Relaxed structures: Cd2HgZnSe4

The Cd and Hg atoms of Cd2HgZnSe4 were arranged in different patterns on the sites that they share. All patterns used one cell of 16 atoms with 6 of these sites, and the atoms and the lattice relaxed.

Cd2HgZnSe4 (Amm2), relaxed in HSE06 (VASP):
{"group": "Amm2", "cell": {"a": 4.268, "b": 8.547, "c": 12.106}, "sites": [["Cd", "4d", 0, 0.2469, 0.2499], ["Hg", "2b", 0.5, 0, 0.0023], ["Se", "2a", 0, 0, 0.3856], ["Se", "2a", 0, 0, 0.8737], ["Se", "4e", 0.5, 0.2372, 0.6197], ["Zn", "2b", 0.5, 0, 0.4992]]}

Cd2HgZnSe4 (Amm2), relaxed in PBEsol (VASP):
{"group": "Amm2", "cell": {"a": 4.227, "b": 8.476, "c": 12.0}, "sites": [["Cd", "4d", 0, 0.2461, 0.2499], ["Hg", "2b", 0.5, 0, 0.0027], ["Se", "2a", 0, 0, 0.3863], ["Se", "2a", 0, 0, 0.873], ["Se", "4e", 0.5, 0.236, 0.6196], ["Zn", "2b", 0.5, 0, 0.499]]}

Cd2HgZnSe4 (Ima2), relaxed in PBEsol (VASP):
{"group": "Ima2", "cell": {"a": 8.447, "b": 8.474, "c": 12.014}, "sites": [["Cd", "4a", 0, 0, 0.2514], ["Cd", "4b", 0.25, 0.2475, 0.4997], ["Hg", "4b", 0.25, 0.7443, 0.0006], ["Se", "4b", 0.25, 0.0009, 0.1249], ["Se", "4b", 0.25, 0.0026, 0.6376], ["Se", "8c", 0.0013, 0.2381, 0.868], ["Zn", "4a", 0, 0, 0.75]]}

Cd2HgZnSe4 (Ima2), relaxed in r2SCAN (VASP):
{"group": "Ima2", "cell": {"a": 8.5, "b": 8.533, "c": 12.106}, "sites": [["Cd", "4a", 0, 0, 0.2513], ["Cd", "4b", 0.25, 0.248, 0.4995], ["Hg", "4b", 0.25, 0.7436, 0.0008], ["Se", "4b", 0.25, 0.0007, 0.1248], ["Se", "4b", 0.25, 0.0032, 0.6379], ["Se", "8c", 0.0012, 0.2378, 0.8677], ["Zn", "4a", 0, 0, 0.7503]]}

Cd2HgZnSe4 (Imm2), relaxed in PBEsol (VASP):
{"group": "Imm2", "cell": {"a": 8.445, "b": 8.479, "c": 12.006}, "sites": [["Cd", "4c", 0.2491, 0.5, 0.4984], ["Cd", "4d", 0, 0.2469, 0.7497], ["Hg", "4d", 0, 0.2545, 0.2499], ["Se", "2a", 0, 0, 0.1241], ["Se", "2a", 0, 0, 0.6138], ["Se", "2b", 0, 0.5, 0.1116], ["Se", "2b", 0, 0.5, 0.6259], ["Se", "8e", 0.2486, 0.262, 0.8821], ["Zn", "4c", 0.2487, 0, 0.5002]]}

Cd2HgZnSe4 (Imm2), relaxed in r2SCAN (VASP):
{"group": "Imm2", "cell": {"a": 8.5, "b": 8.54, "c": 12.097}, "sites": [["Cd", "4c", 0.2491, 0.5, 0.4986], ["Cd", "4d", 0, 0.2473, 0.7499], ["Hg", "4d", 0, 0.2553, 0.2496], ["Se", "2a", 0, 0, 0.1243], ["Se", "2a", 0, 0, 0.614], ["Se", "2b", 0, 0.5, 0.1106], ["Se", "2b", 0, 0.5, 0.626], ["Se", "8e", 0.2487, 0.2623, 0.8824], ["Zn", "4c", 0.2477, 0, 0.4997]]}

Cd2HgZnSe4 (Pm), relaxed in HSE06 (VASP):
{"group": "Pm", "cell": {"a": 7.409, "b": 4.267, "c": 7.411, "beta": 109.56}, "sites": [["Cd", "1a", 0.0012, 0, 0.9992], ["Cd", "1b", 0.497, 0.5, 0.9981], ["Hg", "1b", 0.0047, 0.5, 0.5036], ["Se", "1a", 0.3799, 0, 0.1416], ["Se", "1a", 0.8565, 0, 0.6204], ["Se", "1b", 0.3879, 0.5, 0.6147], ["Se", "1b", 0.8738, 0.5, 0.1239], ["Zn", "1a", 0.499, 0, 0.4986]]}

Cd2HgZnSe4 (Pm), relaxed in PBEsol (VASP):
{"group": "Pm", "cell": {"a": 7.347, "b": 4.226, "c": 7.349, "beta": 109.59}, "sites": [["Cd", "1a", 0.0012, 0, 0.9986], ["Cd", "1b", 0.0025, 0.5, 0.5038], ["Hg", "1b", 0.4955, 0.5, 0.9942], ["Se", "1a", 0.3798, 0, 0.1451], ["Se", "1a", 0.8575, 0, 0.62], ["Se", "1b", 0.3857, 0.5, 0.6105], ["Se", "1b", 0.8765, 0.5, 0.1267], ["Zn", "1a", 0.5012, 0, 0.5012]]}

Cd2HgZnSe4 (Pm), relaxed in r2SCAN (VASP):
{"group": "Pm", "cell": {"a": 7.397, "b": 4.254, "c": 7.406, "beta": 109.61}, "sites": [["Cd", "1a", 0.0021, 0, 0.5032], ["Cd", "1b", 0.0012, 0.5, 0.999], ["Hg", "1a", 0.4946, 0, 0.9932], ["Se", "1a", 0.386, 0, 0.6099], ["Se", "1a", 0.8762, 0, 0.1266], ["Se", "1b", 0.3801, 0.5, 0.1462], ["Se", "1b", 0.8576, 0.5, 0.6204], ["Zn", "1b", 0.5023, 0.5, 0.5014]]}
